Relaxed structures: WTiMo2Te8

One point defect at a time was put into WTiMo2Te8: W-on-Mo antisite; W vacancy. The perfect cell has 48 atoms. Its lattice was held, and the atoms relaxed.

A neutral W-on-Mo antisite in WTiMo2Te8 (P-6m2), 48-atom cell, relaxed in r2SCAN+rVV10:
{"group": "P3m1", "cell": {"a": 7.172, "c": 28.215}, "sites": [["Mo", "1a", 0, 0, 0.7495], ["Mo", "3d", 0, 0.5, 0.7495], ["Mo", "3d", 0.5004, 0.0008, 0.2505], ["Te", "1a", 0, 0, 0.0641], ["Te", "1a", 0, 0, 0.4369], ["Te", "1a", 0, 0, 0.5631], ["Te", "1a", 0, 0, 0.9359], ["Te", "1c", "2/3", "1/3", 0.1873], ["Te", "1c", "2/3", "1/3", 0.3136], ["Te", "1c", "2/3", "1/3", 0.6865], ["Te", "1c", "2/3", "1/3", 0.8126], ["Te", "3d", 0, 0.5, 0.9359], ["Te", "3d", 0.1667, 0.3333, 0.8126], ["Te", "3d", 0.1667, 0.3334, 0.6865], ["Te", "3d", 0.1667, 0.3334, 0.3134], ["Te", "3d", 0.1667, 0.3334, 0.1874], ["Te", "3d", 0.5, 0, 0.5631], ["Te", "3d", 0.5, 0, 0.4369], ["Te", "3d", 0.5, 0, 0.0641], ["Ti", "1c", "2/3", "1/3", 0], ["Ti", "3d", 0.1666, 0.3333, 0], ["W", "1a", 0, 0, 0.2505], ["W", "1c", "2/3", "1/3", 0.5], ["W", "3d", 0.1667, 0.3333, 0.5]]}

A neutral W-on-Mo antisite in WTiMo2Te8 (P-6m2), 48-atom cell, relaxed in rVV10:
{"group": "P3m1", "cell": {"a": 7.281, "c": 28.246}, "sites": [["Mo", "1a", 0, 0, 0.75], ["Mo", "3d", 0.5, 0, 0.75], ["Mo", "3d", 0.5004, 0.0008, 0.2501], ["Te", "1a", 0, 0, 0.0649], ["Te", "1a", 0, 0, 0.4358], ["Te", "1a", 0, 0, 0.5642], ["Te", "1a", 0, 0, 0.935], ["Te", "1c", "2/3", "1/3", 0.1859], ["Te", "1c", "2/3", "1/3", 0.3142], ["Te", "1c", "2/3", "1/3", 0.686], ["Te", "1c", "2/3", "1/3", 0.814], ["Te", "3d", 0, 0.5, 0.5642], ["Te", "3d", 0, 0.5, 0.935], ["Te", "3d", 0.1667, 0.3333, 0.814], ["Te", "3d", "1/6", 0.3333, 0.686], ["Te", "3d", 0.1668, 0.3335, 0.186], ["Te", "3d", 0.1668, 0.3335, 0.3141], ["Te", "3d", 0.5, 0, 0.4358], ["Te", "3d", 0.5, 0.0001, 0.0648], ["Ti", "1c", "2/3", "1/3", 0.9999], ["Ti", "3d", 0.1666, 0.3333, 0.9999], ["W", "1a", 0, 0, 0.2501], ["W", "1c", "2/3", "1/3", 0.5], ["W", "3d", 0.1667, 0.3333, 0.5]]}

A neutral W vacancy in WTiMo2Te8 (P-6m2), 48-atom cell, relaxed in r2SCAN+rVV10:
{"group": "P-6m2", "cell": {"a": 7.172, "c": 28.215}, "sites": [["Mo", "2h", "1/3", "2/3", 0.2508], ["Mo", "6n", 0.3331, 0.1666, 0.2509], ["Te", "2g", 0, 0, 0.1878], ["Te", "2g", 0, 0, 0.314], ["Te", "2h", "1/3", "2/3", 0.0641], ["Te", "2h", "1/3", "2/3", 0.4325], ["Te", "6n", 0.3333, 0.1667, 0.0641], ["Te", "6n", 0.3339, 0.1669, 0.4398], ["Te", "6n", 0.5, 0, 0.1878], ["Te", "6n", 0.5001, 0.0002, 0.3138], ["Ti", "1a", 0, 0, 0], ["Ti", "3j", 0, 0.5, 0], ["W", "3k", 0.0249, 0.5125, 0.5]]}

A neutral W vacancy in WTiMo2Te8 (P-6m2), 48-atom cell, relaxed in rVV10:
{"group": "P-6m2", "cell": {"a": 7.281, "c": 28.246}, "sites": [["Mo", "2h", "1/3", "2/3", 0.2504], ["Mo", "6n", 0.3331, 0.1665, 0.2505], ["Te", "2g", 0, 0, 0.1864], ["Te", "2g", 0, 0, 0.3146], ["Te", "2h", "1/3", "2/3", 0.0649], ["Te", "2h", "1/3", "2/3", 0.4317], ["Te", "6n", 0.3331, 0.1666, 0.4386], ["Te", "6n", 0.3333, 0.1667, 0.0649], ["Te", "6n", 0.5, 0.0001, 0.1864], ["Te", "6n", 0.5001, 0.0002, 0.3144], ["Ti", "1a", 0, 0, 0], ["Ti", "3j", 0, 0.5, 0], ["W", "3k", 0.0232, 0.5116, 0.5]]}
